Relaxed structures: TiSnS2Se2

In a sheet of TiSnS2Se2, every Sn atom was replaced by Mo or W. Each began in the structure of TiSnS2Se2, and the atoms and the in-plane lattice relaxed within its symmetry.

A sheet of TiSnS2Se2, relaxed in PBEsol (GPAW):
6
Lattice="6.3994 0 0 0 3.5264 0 0 0 16.0276" pbc="T T F"
Se 5.053 1.763 6.494
Se 2.313 0 6.573
Sn 0.046 0 7.944
Ti 3.199 1.763 8.332
S 4.27 0 9.516
S 1.117 1.763 9.482

A sheet of TiMoS2Se2, unstable to distortion according to a learned potential, relaxed in PBEsol (GPAW):
6
Lattice="5.6896 0 0 0 3.3007 0 0 0 16.0115" pbc="T T F"
Se 4.72 1.65 6.449
Se 1.922 0 6.452
Mo 0.01 0 8.118
Ti 2.848 1.65 8.15
S 3.781 0 9.583
S 0.943 1.65 9.595

A sheet of TiWS2Se2, unstable to distortion according to a learned potential, relaxed in PBEsol (GPAW):
6
Lattice="5.712 0 0 0 3.3105 0 0 0 16.0171" pbc="T T F"
Se 1.921 0 6.464
Se 4.748 1.655 6.454
W 5.711 0 8.13
Ti 2.863 1.655 8.139
S 3.802 0 9.583
S 0.946 1.655 9.593
